Relaxed structures: CaPd2NiGa4

In CaPd2NiGa4, one Pd atom in 8 was replaced by Co, Cu or Pt. All runs used one cell of 32 atoms, in which the atoms and the lattice relaxed.

CaPd2NiGa4 (R-3m), relaxed in r2SCAN:
{"group": "R-3m", "cell": {"a": 4.192, "c": 26.831}, "sites": [["Ca", "3a", 0, 0, 0], ["Ga", "6c", 0, 0, 0.1365], ["Ga", "6c", 0, 0, 0.4054], ["Ni", "3b", 0, 0, 0.5], ["Pd", "6c", 0, 0, 0.2343]]}

CaPd2NiGa4 (R-3m), relaxed in r2SCAN+rVV10:
{"group": "R-3m", "cell": {"a": 4.178, "c": 26.63}, "sites": [["Ca", "3a", 0, 0, 0], ["Ga", "6c", 0, 0, 0.1364], ["Ga", "6c", 0, 0, 0.405], ["Ni", "3b", 0, 0, 0.5], ["Pd", "6c", 0, 0, 0.2346]]}

CaPd2NiGa4 (R-3m), relaxed in HSE06:
{"group": "R-3m", "cell": {"a": 4.206, "c": 26.963}, "sites": [["Ca", "3a", 0, 0, 0], ["Ga", "6c", 0, 0, 0.1372], ["Ga", "6c", 0, 0, 0.4062], ["Ni", "3b", 0, 0, 0.5], ["Pd", "6c", 0, 0, 0.2349]]}

Co substituting for Pd in CaPd2NiGa4 (R-3m), 1 in 8, relaxed in r2SCAN:
{"group": "R3m", "cell": {"a": 8.324, "c": 26.904}, "sites": [["Ca", "3a", 0, 0, 0.9956], ["Ca", "9b", 0.1683, 0.3366, 0.334], ["Co", "3a", 0, 0, 0.2238], ["Ga", "3a", 0, 0, 0.1352], ["Ga", "3a", 0, 0, 0.4047], ["Ga", "3a", 0, 0, 0.5937], ["Ga", "3a", 0, 0, 0.8647], ["Ga", "9b", 0.0011, 0.5005, 0.1382], ["Ga", "9b", 0.0031, 0.5015, 0.865], ["Ga", "9b", 0.1676, 0.3352, 0.7384], ["Ga", "9b", 0.1801, 0.3603, 0.9263], ["Ni", "3a", 0, 0, 0.4999], ["Ni", "9b", 0.1676, 0.3353, 0.8333], ["Pd", "3a", 0, 0, 0.7679], ["Pd", "9b", 0.1678, 0.3357, 0.0994], ["Pd", "9b", 0.1694, 0.3388, 0.5702]]}

Co substituting for Pd in CaPd2NiGa4 (R-3m), 1 in 8, relaxed in PBEsol:
{"group": "R3m", "cell": {"a": 8.302, "c": 26.495}, "sites": [["Ca", "3a", 0, 0, 0.0042], ["Ca", "9b", 0.0035, 0.5018, 0.9992], ["Co", "3a", 0, 0, 0.7759], ["Ga", "3a", 0, 0, 0.134], ["Ga", "3a", 0, 0, 0.4048], ["Ga", "3a", 0, 0, 0.5968], ["Ga", "3a", 0, 0, 0.8657], ["Ga", "9b", 0.0013, 0.5006, 0.5963], ["Ga", "9b", 0.0262, 0.5131, 0.4056], ["Ga", "9b", 0.1674, 0.3348, 0.1958], ["Ga", "9b", 0.1682, 0.3363, 0.4678], ["Ni", "3a", 0, 0, 0.4999], ["Ni", "9b", 0.0015, 0.5007, 0.5001], ["Pd", "3a", 0, 0, 0.2321], ["Pd", "9b", 0.0023, 0.5012, 0.2348], ["Pd", "9b", 0.0048, 0.5024, 0.7625]]}

Co substituting for Pd in CaPd2NiGa4 (R-3m), 1 in 8, relaxed in r2SCAN+rVV10:
{"group": "R3m", "cell": {"a": 8.296, "c": 26.714}, "sites": [["Ca", "3a", 0, 0, 0.9957], ["Ca", "9b", 0.1682, 0.3363, 0.334], ["Co", "3a", 0, 0, 0.2241], ["Ga", "3a", 0, 0, 0.135], ["Ga", "3a", 0, 0, 0.4044], ["Ga", "3a", 0, 0, 0.5941], ["Ga", "3a", 0, 0, 0.8648], ["Ga", "9b", 0.0011, 0.5005, 0.1381], ["Ga", "9b", 0.003, 0.5015, 0.8652], ["Ga", "9b", 0.1676, 0.3351, 0.738], ["Ga", "9b", 0.18, 0.36, 0.9267], ["Ni", "3a", 0, 0, 0.5], ["Ni", "9b", 0.1676, 0.3353, 0.8333], ["Pd", "3a", 0, 0, 0.7676], ["Pd", "9b", 0.1678, 0.3356, 0.0991], ["Pd", "9b", 0.1694, 0.3388, 0.5703]]}

Co substituting for Pd in CaPd2NiGa4 (R-3m), 1 in 8, relaxed in HSE06:
{"group": "R3m", "cell": {"a": 8.344, "c": 27.078}, "sites": [["Ca", "3a", 0, 0, 0.0046], ["Ca", "9b", 0.0048, 0.5024, 0.9992], ["Co", "3a", 0, 0, 0.7771], ["Ga", "3a", 0, 0, 0.1358], ["Ga", "3a", 0, 0, 0.4082], ["Ga", "3a", 0, 0, 0.595], ["Ga", "3a", 0, 0, 0.8643], ["Ga", "9b", 0.0018, 0.5009, 0.5939], ["Ga", "9b", 0.0317, 0.5159, 0.4078], ["Ga", "9b", 0.1674, 0.3348, 0.1943], ["Ga", "9b", 0.1676, 0.3353, 0.4693], ["Ni", "3a", 0, 0, 0.5012], ["Ni", "9b", 0.0011, 0.5006, 0.4996], ["Pd", "3a", 0, 0, 0.232], ["Pd", "9b", 0.0031, 0.5016, 0.2348], ["Pd", "9b", 0.0078, 0.5039, 0.7619]]}

Cu substituting for Pd in CaPd2NiGa4 (R-3m), 1 in 8, relaxed in r2SCAN:
{"group": "R3m", "cell": {"a": 8.365, "c": 26.774}, "sites": [["Ca", "3a", 0, 0, 0.9983], ["Ca", "9b", 0.0018, 0.5009, 0.9999], ["Cu", "3a", 0, 0, 0.2346], ["Ga", "3a", 0, 0, 0.1373], ["Ga", "3a", 0, 0, 0.4057], ["Ga", "3a", 0, 0, 0.5952], ["Ga", "3a", 0, 0, 0.8643], ["Ga", "9b", 0.0005, 0.5003, 0.4049], ["Ga", "9b", 0.0011, 0.5006, 0.1366], ["Ga", "9b", 0.0043, 0.5022, 0.8645], ["Ga", "9b", 0.1698, 0.3397, 0.927], ["Ni", "3a", 0, 0, 0.5006], ["Ni", "9b", 0.1673, 0.3345, 0.8328], ["Pd", "3a", 0, 0, 0.7664], ["Pd", "9b", 0.0001, 0.5001, 0.2342], ["Pd", "9b", 0.0013, 0.5006, 0.7659]]}

Cu substituting for Pd in CaPd2NiGa4 (R-3m), 1 in 8, relaxed in PBEsol:
{"group": "R3m", "cell": {"a": 8.343, "c": 26.337}, "sites": [["Ca", "3a", 0, 0, 0.9984], ["Ca", "9b", 0.0029, 0.5015, 0.9999], ["Cu", "3a", 0, 0, 0.237], ["Ga", "3a", 0, 0, 0.1373], ["Ga", "3a", 0, 0, 0.4048], ["Ga", "3a", 0, 0, 0.5971], ["Ga", "3a", 0, 0, 0.8649], ["Ga", "9b", 0.0009, 0.5004, 0.4032], ["Ga", "9b", 0.0018, 0.5009, 0.1358], ["Ga", "9b", 0.0052, 0.5026, 0.8651], ["Ga", "9b", 0.1694, 0.3387, 0.9283], ["Ni", "3a", 0, 0, 0.5012], ["Ni", "9b", 0.0002, 0.5001, 0.4991], ["Pd", "3a", 0, 0, 0.7656], ["Pd", "9b", 0.0007, 0.5003, 0.2349], ["Pd", "9b", 0.0022, 0.5011, 0.765]]}

Cu substituting for Pd in CaPd2NiGa4 (R-3m), 1 in 8, relaxed in r2SCAN+rVV10:
{"group": "R3m", "cell": {"a": 8.336, "c": 26.584}, "sites": [["Ca", "3a", 0, 0, 0.9983], ["Ca", "9b", 0.0019, 0.5009, 0.9999], ["Cu", "3a", 0, 0, 0.2351], ["Ga", "3a", 0, 0, 0.1373], ["Ga", "3a", 0, 0, 0.4054], ["Ga", "3a", 0, 0, 0.5957], ["Ga", "3a", 0, 0, 0.8644], ["Ga", "9b", 0.0005, 0.5003, 0.4044], ["Ga", "9b", 0.0012, 0.5006, 0.1364], ["Ga", "9b", 0.0045, 0.5023, 0.8646], ["Ga", "9b", 0.1699, 0.3398, 0.9274], ["Ni", "3a", 0, 0, 0.5007], ["Ni", "9b", 0.167, 0.3341, 0.8327], ["Pd", "3a", 0, 0, 0.7661], ["Pd", "9b", 0.0002, 0.5001, 0.2345], ["Pd", "9b", 0.0014, 0.5007, 0.7656]]}

Cu substituting for Pd in CaPd2NiGa4 (R-3m), 1 in 8, relaxed in HSE06:
{"group": "R3m", "cell": {"a": 8.399, "c": 26.887}, "sites": [["Ca", "3a", 0, 0, 0.9989], ["Ca", "9b", 0.0023, 0.5011, 0.9998], ["Cu", "3a", 0, 0, 0.2362], ["Ga", "3a", 0, 0, 0.1379], ["Ga", "3a", 0, 0, 0.4066], ["Ga", "3a", 0, 0, 0.5945], ["Ga", "3a", 0, 0, 0.8638], ["Ga", "9b", 0.0013, 0.5006, 0.1371], ["Ga", "9b", 0.0015, 0.5007, 0.4056], ["Ga", "9b", 0.0033, 0.5016, 0.8636], ["Ga", "9b", 0.1685, 0.337, 0.9263], ["Ni", "3a", 0, 0, 0.5006], ["Ni", "9b", 0.1675, 0.335, 0.8328], ["Pd", "3a", 0, 0, 0.7661], ["Pd", "9b", 0.0006, 0.5003, 0.2347], ["Pd", "9b", 0.0017, 0.5009, 0.7651]]}

Pt substituting for Pd in CaPd2NiGa4 (R-3m), 1 in 8, relaxed in r2SCAN:
{"group": "R3m", "cell": {"a": 8.385, "c": 26.818}, "sites": [["Ca", "3a", 0, 0, 0.9997], ["Ca", "9b", 0.0003, 0.5001, 0.9999], ["Ga", "3a", 0, 0, 0.1357], ["Ga", "3a", 0, 0, 0.4052], ["Ga", "3a", 0, 0, 0.5942], ["Ga", "3a", 0, 0, 0.8632], ["Ga", "9b", 0.1668, 0.3336, 0.4698], ["Ga", "9b", 0.1669, 0.3337, 0.7387], ["Ga", "9b", 0.1671, 0.3343, 0.9284], ["Ga", "9b", 0.1678, 0.3356, 0.197], ["Ni", "3a", 0, 0, 0.4994], ["Ni", "9b", 0.0008, 0.5004, 0.5002], ["Pd", "3a", 0, 0, 0.7654], ["Pd", "9b", 0.1667, 0.3335, 0.0992], ["Pd", "9b", 0.1672, 0.3344, 0.568], ["Pt", "3a", 0, 0, 0.2334]]}

Pt substituting for Pd in CaPd2NiGa4 (R-3m), 1 in 8, relaxed in PBEsol:
{"group": "R3m", "cell": {"a": 8.364, "c": 26.376}, "sites": [["Ca", "3a", 0, 0, 0.0001], ["Ca", "9b", 0.1669, 0.3338, 0.3334], ["Ga", "3a", 0, 0, 0.136], ["Ga", "3a", 0, 0, 0.4041], ["Ga", "3a", 0, 0, 0.5962], ["Ga", "3a", 0, 0, 0.865], ["Ga", "9b", 0.0001, 0.5, 0.4034], ["Ga", "9b", 0.0001, 0.5001, 0.5962], ["Ga", "9b", 0.0002, 0.5001, 0.8643], ["Ga", "9b", 0.0022, 0.5011, 0.1357], ["Ni", "3a", 0, 0, 0.5004], ["Ni", "9b", 0.1669, 0.3339, 0.8332], ["Pd", "3a", 0, 0, 0.2352], ["Pd", "9b", 0, 0.5, 0.2349], ["Pd", "9b", 0.0008, 0.5004, 0.7647], ["Pt", "3a", 0, 0, 0.7656]]}

Pt substituting for Pd in CaPd2NiGa4 (R-3m), 1 in 8, relaxed in r2SCAN+rVV10:
{"group": "R3m", "cell": {"a": 8.357, "c": 26.62}, "sites": [["Ca", "3a", 0, 0, 0.0002], ["Ca", "9b", 0.1668, 0.3337, 0.3334], ["Ga", "3a", 0, 0, 0.1367], ["Ga", "3a", 0, 0, 0.4053], ["Ga", "3a", 0, 0, 0.5952], ["Ga", "3a", 0, 0, 0.8643], ["Ga", "9b", 0.0003, 0.5002, 0.8637], ["Ga", "9b", 0.0003, 0.5002, 0.5951], ["Ga", "9b", 0.0005, 0.5003, 0.4045], ["Ga", "9b", 0.0022, 0.5011, 0.1363], ["Ni", "3a", 0, 0, 0.5006], ["Ni", "9b", 0.167, 0.3339, 0.8332], ["Pd", "3a", 0, 0, 0.235], ["Pd", "9b", 0.0001, 0.5001, 0.2344], ["Pd", "9b", 0.0011, 0.5005, 0.7651], ["Pt", "3a", 0, 0, 0.7661]]}

Pt substituting for Pd in CaPd2NiGa4 (R-3m), 1 in 8, relaxed in HSE06:
{"group": "R3m", "cell": {"a": 8.411, "c": 26.96}, "sites": [["Ca", "3a", 0, 0, 0.9995], ["Ca", "9b", 0.167, 0.334, 0.3333], ["Ga", "3a", 0, 0, 0.136], ["Ga", "3a", 0, 0, 0.4057], ["Ga", "3a", 0, 0, 0.5929], ["Ga", "3a", 0, 0, 0.8628], ["Ga", "9b", 0.1667, 0.3334, 0.4706], ["Ga", "9b", 0.167, 0.334, 0.7396], ["Ga", "9b", 0.1681, 0.3361, 0.9277], ["Ga", "9b", 0.1681, 0.3361, 0.1964], ["Ni", "3a", 0, 0, 0.4987], ["Ni", "9b", 0.0011, 0.5005, 0.5004], ["Pd", "3a", 0, 0, 0.765], ["Pd", "9b", 0.167, 0.334, 0.0986], ["Pd", "9b", 0.1675, 0.3351, 0.569], ["Pt", "3a", 0, 0, 0.2329]]}
